Relaxed structures: CdZn2Te3

Films of CdZn2Te3 with (100) faces were cut to different thicknesses. Each has the bulk's composition, and bare surfaces. Indices refer to the conventional cell of the ordered crystal (I-4m2). On the cubic axes of the simpler crystal in which Zn and Cd aren't told apart, (100) is of the type {110}. The in-plane lattice was held at the bulk's, and all atoms relaxed.

The (100) surface of CdZn2Te3 (I-4m2), 4.4 Å film, relaxed in PBEsol:
12
Lattice="18.6743 0 0 0 4.3837 0 0 0 15.1931" pbc="T T F"
Te 7.834 0 6.224
Te 1.946 0 6.273
Te 14.245 0 6.285
Zn 2.958 2.192 7.257
Cd 9.097 2.192 7.287
Zn 15.274 2.192 7.259
Zn 5.937 0 7.934
Zn 12.295 0 7.936
Cd 18.435 0 7.906
Te 4.908 2.192 8.908
Te 11.283 2.192 8.92
Te 17.171 2.192 8.969

The (100) surface of CdZn2Te3 (I-4m2), 6.6 Å film, relaxed in PBEsol:
18
Lattice="18.6743 0 0 0 4.3837 0 0 0 17.3863" pbc="T T F"
Te 1.731 0 6.249
Te 7.579 0 6.344
Te 14.043 0 6.379
Zn 2.907 2.192 6.977
Cd 9.075 2.192 6.984
Zn 15.264 2.192 7.024
Cd 0.35 0 8.693
Zn 6.391 0 8.693
Zn 12.786 0 8.693
Te 4.846 2.192 8.693
Te 11.251 2.192 8.693
Te 17.241 2.192 8.693
Zn 2.907 2.192 10.409
Cd 9.075 2.192 10.403
Zn 15.264 2.192 10.362
Te 7.579 0 11.043
Te 14.043 0 11.007
Te 1.731 0 11.137

The (100) surface of CdZn2Te3 (I-4m2), 8.8 Å film, relaxed in PBEsol:
24
Lattice="18.6743 0 0 0 4.3837 0 0 0 19.5794" pbc="T T F"
Te 1.762 0 6.236
Te 7.517 0 6.272
Te 14.101 0 6.327
Zn 2.866 2.192 7.088
Cd 8.949 2.192 7.073
Zn 15.238 2.192 7.123
Cd 0.222 0 8.55
Zn 12.672 0 8.509
Zn 6.271 0 8.551
Te 11.176 2.192 8.679
Te 4.777 2.192 8.824
Te 17.158 2.192 8.843
Te 7.821 0 10.737
Te 14.114 0 10.756
Te 1.839 0 10.9
Cd 9.559 2.192 11.03
Zn 15.608 2.192 11.028
Zn 3.335 2.192 11.071
Zn 5.901 0 12.456
Zn 12.203 0 12.492
Cd 18.286 0 12.507
Te 4.764 2.192 13.252
Te 11.099 2.192 13.344
Te 16.854 2.192 13.307

The (100) surface of CdZn2Te3 (I-4m2), 11.0 Å film, relaxed in PBEsol:
30
Lattice="18.6743 0 0 0 4.3837 0 0 0 21.7726" pbc="T T F"
Te 1.721 0 6.212
Te 7.517 0 6.343
Te 13.988 0 6.377
Zn 2.842 2.192 7.029
Cd 8.967 2.192 7.068
Zn 15.165 2.192 7.083
Cd 0.197 0 8.546
Zn 6.269 0 8.635
Zn 12.677 0 8.643
Te 4.77 2.192 8.745
Te 11.182 2.192 8.681
Te 17.134 2.192 8.733
Te 1.774 0 10.886
Te 7.699 0 10.886
Te 14.112 0 10.886
Zn 3.255 2.192 10.886
Cd 9.45 2.192 10.886
Zn 15.624 2.192 10.886
Te 4.77 2.192 13.027
Te 17.134 2.192 13.039
Zn 6.269 0 13.138
Zn 12.677 0 13.13
Te 11.182 2.192 13.092
Cd 0.197 0 13.226
Zn 2.842 2.192 14.743
Cd 8.967 2.192 14.705
Zn 15.165 2.192 14.69
Te 7.517 0 15.43
Te 13.988 0 15.396
Te 1.721 0 15.56
